Relaxed structures: LaMnPS

Hydrostatic pressure was applied to LaMnPS. The atoms and the lattice relaxed at each pressure.

LaMnPS (P4/nmm), at 4 GPa, spin-polarized, relaxed in PBEsol (VASP):
{"group": "P4/nmm", "origin": 2, "cell": {"a": 3.757, "c": 9.837}, "sites": [["La", "2c", 0.25, 0.25, 0.7757], ["Mn", "2b", 0.25, 0.75, 0.5], ["P", "2c", 0.25, 0.25, 0.3682], ["S", "2a", 0.25, 0.75, 0]]}

LaMnPS (P4/nmm), at 8 GPa, spin-polarized, relaxed in PBEsol (VASP):
{"group": "P4/nmm", "origin": 2, "cell": {"a": 3.718, "c": 9.763}, "sites": [["La", "2c", 0.25, 0.25, 0.7752], ["Mn", "2b", 0.25, 0.75, 0.5], ["P", "2c", 0.25, 0.25, 0.367], ["S", "2a", 0.25, 0.75, 0]]}

LaMnPS (P4/nmm), at 12 GPa, spin-polarized, relaxed in PBEsol (VASP):
{"group": "P4/nmm", "origin": 2, "cell": {"a": 3.683, "c": 9.693}, "sites": [["La", "2c", 0.25, 0.25, 0.775], ["Mn", "2b", 0.25, 0.75, 0.5], ["P", "2c", 0.25, 0.25, 0.3659], ["S", "2a", 0.25, 0.75, 0]]}
